Relaxed structures: HgBa2CuO4

One point defect at a time was put into HgBa2CuO4: O vacancy (5-fold site); Ba vacancy. The perfect cell has 32 atoms. Its lattice was held, and the atoms relaxed.

HgBa2CuO4 (P4/mmm), relaxed in r2SCAN:
{"group": "P4/mmm", "cell": {"a": 3.881, "c": 9.661}, "sites": [["Ba", "2h", 0.5, 0.5, 0.3039], ["Cu", "1b", 0, 0, 0.5], ["Hg", "1a", 0, 0, 0], ["O", "2e", 0, 0.5, 0.5], ["O", "2g", 0, 0, 0.2047]]}

A neutral O vacancy (5-fold site) in HgBa2CuO4 (P4/mmm), 32-atom cell, relaxed in r2SCAN:
{"group": "I4mm", "cell": {"a": 7.762, "c": 19.321}, "sites": [["Ba", "8c", 0.2448, 0.2448, 0.8471], ["Ba", "8c", 0.2471, 0.2471, 0.6506], ["Cu", "2a", 0, 0, 0.2503], ["Cu", "2a", 0, 0, 0.7458], ["Cu", "4b", 0, 0.5, 0.2505], ["Hg", "2a", 0, 0, 0.0002], ["Hg", "2a", 0, 0, 0.4946], ["Hg", "4b", 0, 0.5, 0.4996], ["O", "2a", 0, 0, 0.1022], ["O", "2a", 0, 0, 0.6108], ["O", "2a", 0, 0, 0.8975], ["O", "4b", 0, 0.5, 0.1021], ["O", "4b", 0, 0.5, 0.397], ["O", "8d", 0, 0.2493, 0.2524], ["O", "8d", 0, 0.2511, 0.7509]]}

A neutral O vacancy (5-fold site) in HgBa2CuO4 (P4/mmm), 32-atom cell, relaxed in LDA:
{"group": "I4mm", "cell": {"a": 7.605, "c": 18.833}, "sites": [["Ba", "8c", 0.2453, 0.2453, 0.8482], ["Ba", "8c", 0.2473, 0.2473, 0.6499], ["Cu", "2a", 0, 0, 0.2498], ["Cu", "2a", 0, 0, 0.7454], ["Cu", "4b", 0, 0.5, 0.2503], ["Hg", "2a", 0, 0, 0.0003], ["Hg", "2a", 0, 0, 0.4936], ["Hg", "4b", 0, 0.5, 0.4996], ["O", "2a", 0, 0, 0.1039], ["O", "2a", 0, 0, 0.6109], ["O", "2a", 0, 0, 0.8962], ["O", "4b", 0, 0.5, 0.1036], ["O", "4b", 0, 0.5, 0.3955], ["O", "8d", 0, 0.2494, 0.2523], ["O", "8d", 0, 0.2509, 0.751]]}

A neutral Ba vacancy in HgBa2CuO4 (P4/mmm), 32-atom cell, relaxed in r2SCAN:
{"group": "I4mm", "cell": {"a": 7.762, "c": 19.321}, "sites": [["Ba", "2a", 0, 0, 0.1031], ["Ba", "2a", 0, 0, 0.402], ["Ba", "2a", 0, 0, 0.9005], ["Ba", "4b", 0, 0.5, 0.1032], ["Ba", "4b", 0, 0.5, 0.3969], ["Cu", "8c", 0.2445, 0.2445, 0.5044], ["Hg", "8c", 0.246, 0.246, 0.2493], ["O", "8c", 0.232, 0.232, 0.1481], ["O", "8c", 0.2466, 0.2466, 0.8521], ["O", "8d", 0, 0.2491, 0.0009], ["O", "8d", 0, 0.2604, 0.494]]}

A neutral Ba vacancy in HgBa2CuO4 (P4/mmm), 32-atom cell, relaxed in LDA:
{"group": "I4mm", "cell": {"a": 7.605, "c": 18.833}, "sites": [["Ba", "2a", 0, 0, 0.1032], ["Ba", "2a", 0, 0, 0.4017], ["Ba", "2a", 0, 0, 0.9], ["Ba", "4b", 0, 0.5, 0.1037], ["Ba", "4b", 0, 0.5, 0.3964], ["Cu", "8c", 0.2441, 0.2441, 0.5065], ["Hg", "8c", 0.2467, 0.2467, 0.2485], ["O", "8c", 0.2335, 0.2335, 0.1458], ["O", "8c", 0.247, 0.247, 0.8527], ["O", "8d", 0, 0.2486, 0.001], ["O", "8d", 0, 0.2616, 0.4945]]}
